Computed properties of Ba4Au2AsP (P2/m)

The starting structure is a calculated one from the Alexandria database (agm004836986).

The geometry is from r2SCAN (our DFT code, 500 eV cutoff) under symmetry constraints. Single-point runs followed with the hybrid HSE06 (VASP).

Computing times, on virtual CPUs of a shared AMD EPYC server
Method | k-points | One run
r2SCAN (our DFT code) | 4×5×3 | 60 s on 1 CPU
SCAN (VASP) | 4×5×3 | not given
TASK (GPAW) | 4×5×3 | not given
HSE06 (VASP) | 2×3×2 | not given
HISS (our DFT code) | 2×3×2 | 69 s on 1 CPU
One run is the wall time to compute the 8-atom cell from scratch, at fixed geometry with those k-points, plus any analysis of its bands, orbitals and charges, which differs between methods. Semilocal runs correct the energies, forces and stresses of HISS (our DFT code) for a coarse k-mesh, and a single run's time leaves them out.

The formation energy's elemental references include orthorhombic P. For the thermal conductivity, force constants were fitted to randomly displaced supercells, with k-meshes of their own, for the phonons' Boltzmann equation with three-phonon, four-phonon and isotope scattering. The crystal is perfect, ordered and at its 0 K volume, and conduction and scattering by electrons are left out. With r2SCAN or PBEsol, half of about 90 measured crystals came within a fifth and nine in ten within a factor of 2, not counting the softest and most anharmonic, for which no value is given. Heat that tunnels between modes is added, by Wigner's formula. A random alloy can conduct several times less than an ordered one, and tens of times less if its masses differ widely. A learned potential lacks long-range dipole forces, and is typically 10 to 25% from DFT.

The crystal is monoclinic, P2/m (No. 10), with a = 8.107 Å, b = 4.760 Å, c = 8.247 Å, β = 109.8°. Its sites are P 1g (1/2, 0, 1/2); As 1e (1/2, 1/2, 0); Ba 2m (0.723, 0, 0.245), 2n (0.278, 1/2, 0.263); Au 1a (0, 0, 0), 1f (0, 1/2, 1/2).

Property | Method and value
Band gap (eV) | r2SCAN gives 0.78, HSE06 gives 1.06
Formation energy (eV/atom) | r2SCAN gives −1.074
Volume per atom (Å³) | r2SCAN gives 37.42
Mean lattice thermal conductivity at 300 K (W/(m K)) | r2SCAN gives 1.11

In r2SCAN the gap is nearly direct; the valence edge is mainly As p. TASK in the program GPAW disagrees on the band gap, giving 1.40 eV.

At 0 K, r2SCAN finds no imaginary vibration at the zone centre.